Relaxed structures: Zr2Ru3PdSi3

Films of Zr2Ru3PdSi3 with (010) faces were cut to different thicknesses. Each has the bulk's composition, and bare surfaces. Indices refer to the conventional cell of the ordered crystal (Amm2). The in-plane lattice was held at the bulk's, and all atoms relaxed.

Zr2Ru3PdSi3 (Amm2), relaxed in r2SCAN+D3(BJ):
{"group": "Amm2", "cell": {"a": 3.744, "b": 10.838, "c": 6.639}, "sites": [["Pd", "2b", 0.5, 0, 0.5871], ["Ru", "2a", 0, 0, 0.2419], ["Ru", "4d", 0, 0.1288, 0.8742], ["Si", "2b", 0.5, 0, 0.9806], ["Si", "4d", 0, 0.1521, 0.508], ["Zr", "4e", 0.5, 0.2078, 0.213]]}

The (010) surface of Zr2Ru3PdSi3 (Amm2), 5.4 Å film, relaxed in r2SCAN:
9
Lattice="6.6694 0 0 0 3.7589 0 0 0 17.5136" pbc="T T F"
Zr 1.967 1.879 6.775
Si 6.449 0 7.065
Ru 4.085 0 7.332
Ru 1.667 0 8.757
Si 3.772 1.879 8.757
Pd 6.241 1.879 8.757
Ru 4.085 0 10.181
Si 6.449 0 10.449
Zr 1.967 1.879 10.739

The (010) surface of Zr2Ru3PdSi3 (Amm2), 5.4 Å film, relaxed in PBEsol:
9
Lattice="6.6328 0 0 0 3.732 0 0 0 17.5136" pbc="T T F"
Zr 1.958 1.866 6.783
Si 6.411 0 7.064
Ru 4.053 0 7.329
Ru 1.661 0 8.757
Si 3.757 1.866 8.757
Pd 6.218 1.866 8.757
Ru 4.053 0 10.185
Si 6.411 0 10.45
Zr 1.958 1.866 10.731

The (010) surface of Zr2Ru3PdSi3 (Amm2), 5.4 Å film, relaxed in r2SCAN+D3(BJ):
9
Lattice="6.64 0 0 0 3.7427 0 0 0 17.5136" pbc="T T F"
Zr 1.959 1.871 6.761
Si 6.425 0 7.061
Ru 4.068 0 7.328
Ru 1.662 0 8.757
Si 3.745 1.871 8.757
Pd 6.21 1.871 8.757
Ru 4.068 0 10.186
Si 6.425 0 10.453
Zr 1.959 1.871 10.752

The (010) surface of Zr2Ru3PdSi3 (Amm2), 10.9 Å film, relaxed in r2SCAN:
18
Lattice="6.6694 0 0 0 3.7589 0 0 0 22.9392" pbc="T T F"
Zr 1.895 1.879 6.725
Si 6.435 0 7.174
Ru 4.092 0 7.31
Ru 1.704 0 8.68
Si 3.626 1.879 8.738
Pd 6.167 1.879 8.877
Ru 4.184 0 10.14
Si 6.631 0 10.455
Zr 1.947 1.879 10.95
Zr 5.282 1.879 11.989
Si 3.296 0 12.484
Ru 0.849 0 12.799
Pd 2.833 1.879 14.062
Si 0.291 1.879 14.202
Ru 5.039 0 14.259
Ru 0.758 0 15.629
Si 3.1 0 15.766
Zr 5.23 1.879 16.214

The (010) surface of Zr2Ru3PdSi3 (Amm2), 10.9 Å film, relaxed in PBEsol:
18
Lattice="6.6328 0 0 0 3.732 0 0 0 22.9392" pbc="T T F"
Zr 1.872 1.866 6.745
Si 6.384 0 7.2
Ru 4.038 0 7.298
Ru 1.7 0 8.702
Si 3.611 1.866 8.74
Pd 6.149 1.866 8.896
Ru 4.173 0 10.136
Si 6.605 0 10.477
Zr 1.948 1.866 10.945
Zr 5.265 1.866 11.994
Si 3.288 0 12.462
Ru 0.856 0 12.803
Pd 2.832 1.866 14.043
Ru 5.016 0 14.237
Si 0.295 1.866 14.199
Ru 0.722 0 15.641
Si 3.068 0 15.739
Zr 5.189 1.866 16.194

The (010) surface of Zr2Ru3PdSi3 (Amm2), 10.9 Å film, relaxed in r2SCAN+D3(BJ):
18
Lattice="6.64 0 0 0 3.7427 0 0 0 22.9392" pbc="T T F"
Zr 1.887 1.871 6.722
Si 6.409 0 7.181
Ru 4.07 0 7.308
Ru 1.698 0 8.692
Si 3.605 1.871 8.742
Pd 6.139 1.871 8.886
Ru 4.168 0 10.142
Si 6.604 0 10.461
Zr 1.94 1.871 10.951
Zr 5.26 1.871 11.988
Si 3.284 0 12.478
Ru 0.848 0 12.797
Pd 2.819 1.871 14.053
Ru 5.018 0 14.247
Si 0.285 1.871 14.197
Ru 0.75 0 15.631
Si 3.089 0 15.758
Zr 5.207 1.871 16.217

The (010) surface of Zr2Ru3PdSi3 (Amm2), 16.3 Å film, relaxed in r2SCAN:
27
Lattice="6.6694 0 0 0 3.7589 0 0 0 28.3648" pbc="T T F"
Zr 1.884 1.879 6.719
Si 6.422 0 7.167
Ru 4.084 0 7.301
Ru 1.693 0 8.663
Si 3.609 1.879 8.733
Pd 6.152 1.879 8.868
Ru 4.173 0 10.133
Si 6.631 0 10.444
Zr 1.945 1.879 10.975
Zr 5.26 1.879 11.951
Si 3.295 0 12.522
Ru 0.864 0 12.785
Ru 5.073 0 14.182
Si 0.162 1.879 14.182
Pd 2.785 1.879 14.182
Ru 0.864 0 15.58
Si 3.295 0 15.843
Zr 5.26 1.879 16.413
Zr 1.945 1.879 17.389
Si 6.631 0 17.921
Ru 4.173 0 18.232
Pd 6.152 1.879 19.497
Si 3.609 1.879 19.632
Ru 1.693 0 19.702
Ru 4.084 0 21.064
Si 6.422 0 21.198
Zr 1.884 1.879 21.645

The (010) surface of Zr2Ru3PdSi3 (Amm2), 16.3 Å film, relaxed in PBEsol:
27
Lattice="6.6328 0 0 0 3.732 0 0 0 28.3648" pbc="T T F"
Zr 1.862 1.866 6.749
Si 6.374 0 7.198
Ru 4.035 0 7.307
Ru 1.687 0 8.694
Si 3.588 1.866 8.75
Pd 6.126 1.866 8.89
Ru 4.155 0 10.145
Si 6.599 0 10.468
Zr 1.941 1.866 10.985
Zr 5.237 1.866 11.962
Si 3.281 0 12.522
Ru 0.86 0 12.792
Ru 5.054 0 14.182
Si 0.165 1.866 14.182
Pd 2.779 1.866 14.182
Ru 0.86 0 15.573
Si 3.281 0 15.843
Zr 5.237 1.866 16.403
Zr 1.941 1.866 17.38
Si 6.599 0 17.897
Ru 4.155 0 18.22
Pd 6.126 1.866 19.475
Si 3.588 1.866 19.615
Ru 1.687 0 19.671
Ru 4.035 0 21.057
Si 6.374 0 21.167
Zr 1.862 1.866 21.616

The (010) surface of Zr2Ru3PdSi3 (Amm2), 16.3 Å film, relaxed in r2SCAN+D3(BJ):
27
Lattice="6.64 0 0 0 3.7427 0 0 0 28.3648" pbc="T T F"
Zr 1.877 1.871 6.729
Si 6.396 0 7.186
Ru 4.062 0 7.312
Ru 1.687 0 8.686
Si 3.587 1.871 8.751
Pd 6.122 1.871 8.889
Ru 4.156 0 10.148
Si 6.602 0 10.46
Zr 1.937 1.871 10.989
Zr 5.237 1.871 11.962
Si 3.281 0 12.527
Ru 0.86 0 12.791
Ru 5.052 0 14.182
Si 0.163 1.871 14.182
Pd 2.774 1.871 14.182
Ru 0.86 0 15.574
Si 3.281 0 15.838
Zr 5.237 1.871 16.403
Zr 1.937 1.871 17.376
Si 6.602 0 17.905
Ru 4.156 0 18.217
Pd 6.122 1.871 19.476
Si 3.587 1.871 19.614
Ru 1.687 0 19.679
Ru 4.062 0 21.052
Si 6.396 0 21.179
Zr 1.877 1.871 21.636

The (010) surface of Zr2Ru3PdSi3 (Amm2), 21.7 Å film, relaxed in r2SCAN:
36
Lattice="6.6694 0 0 0 3.7589 0 0 0 33.7904" pbc="T T F"
Zr 1.877 1.879 6.708
Si 6.415 0 7.155
Ru 4.077 0 7.291
Ru 1.686 0 8.651
Si 3.601 1.879 8.723
Pd 6.144 1.879 8.859
Ru 4.167 0 10.12
Si 6.623 0 10.432
Zr 1.938 1.879 10.966
Zr 5.252 1.879 11.948
Si 3.287 0 12.513
Ru 0.855 0 12.768
Ru 5.072 0 14.168
Si 0.151 1.879 14.182
Pd 2.775 1.879 14.162
Ru 0.863 0 15.57
Si 3.307 0 15.831
Zr 5.27 1.879 16.443
Zr 1.936 1.879 17.347
Si 6.641 0 17.959
Ru 4.197 0 18.221
Ru 1.738 0 19.623
Si 3.485 1.879 19.608
Pd 6.11 1.879 19.628
Ru 4.19 0 21.022
Si 6.622 0 21.278
Zr 1.917 1.879 21.843
Zr 5.273 1.879 22.824
Si 3.288 0 23.359
Ru 0.832 0 23.67
Pd 2.809 1.879 24.932
Ru 5.021 0 25.14
Si 0.267 1.879 25.067
Ru 0.743 0 26.499
Si 3.08 0 26.636
Zr 5.212 1.879 27.082

The (010) surface of Zr2Ru3PdSi3 (Amm2), 21.7 Å film, relaxed in PBEsol:
36
Lattice="6.6328 0 0 0 3.732 0 0 0 33.7904" pbc="T T F"
Zr 1.856 1.866 6.748
Si 6.367 0 7.196
Ru 4.028 0 7.307
Ru 1.68 0 8.693
Si 3.58 1.866 8.75
Pd 6.118 1.866 8.89
Ru 4.147 0 10.143
Si 6.59 0 10.466
Zr 1.933 1.866 10.985
Zr 5.228 1.866 11.967
Si 3.273 0 12.522
Ru 0.851 0 12.788
Ru 5.051 0 14.178
Si 0.152 1.866 14.192
Pd 2.767 1.866 14.173
Ru 0.855 0 15.577
Si 3.289 0 15.837
Zr 5.247 1.866 16.443
Zr 1.93 1.866 17.347
Si 6.606 0 17.953
Ru 4.171 0 18.214
Ru 1.734 0 19.612
Si 3.468 1.866 19.599
Pd 6.083 1.866 19.617
Ru 4.168 0 21.002
Si 6.589 0 21.268
Zr 1.912 1.866 21.824
Zr 5.249 1.866 22.805
Si 3.274 0 23.324
Ru 0.831 0 23.648
Pd 2.802 1.866 24.9
Si 0.264 1.866 25.04
Ru 4.996 0 25.098
Ru 0.712 0 26.483
Si 3.05 0 26.594
Zr 5.172 1.866 27.043

The (010) surface of Zr2Ru3PdSi3 (Amm2), 21.7 Å film, relaxed in r2SCAN+D3(BJ):
36
Lattice="6.64 0 0 0 3.7427 0 0 0 33.7904" pbc="T T F"
Zr 1.87 1.871 6.731
Si 6.389 0 7.187
Ru 4.056 0 7.316
Ru 1.68 0 8.687
Si 3.579 1.871 8.754
Pd 6.114 1.871 8.893
Ru 4.15 0 10.148
Si 6.594 0 10.461
Zr 1.93 1.871 10.992
Zr 5.229 1.871 11.97
Si 3.273 0 12.53
Ru 0.852 0 12.787
Ru 5.05 0 14.18
Si 0.152 1.871 14.194
Pd 2.765 1.871 14.177
Ru 0.858 0 15.577
Si 3.291 0 15.837
Zr 5.247 1.871 16.444
Zr 1.927 1.871 17.347
Si 6.611 0 17.953
Ru 4.178 0 18.213
Ru 1.73 0 19.61
Si 3.472 1.871 19.596
Pd 6.085 1.871 19.613
Ru 4.172 0 21.003
Si 6.593 0 21.26
Zr 1.909 1.871 21.82
Zr 5.25 1.871 22.798
Si 3.274 0 23.329
Ru 0.83 0 23.643
Pd 2.794 1.871 24.897
Si 0.259 1.871 25.036
Ru 5 0 25.103
Ru 0.736 0 26.475
Si 3.069 0 26.604
Zr 5.19 1.871 27.059
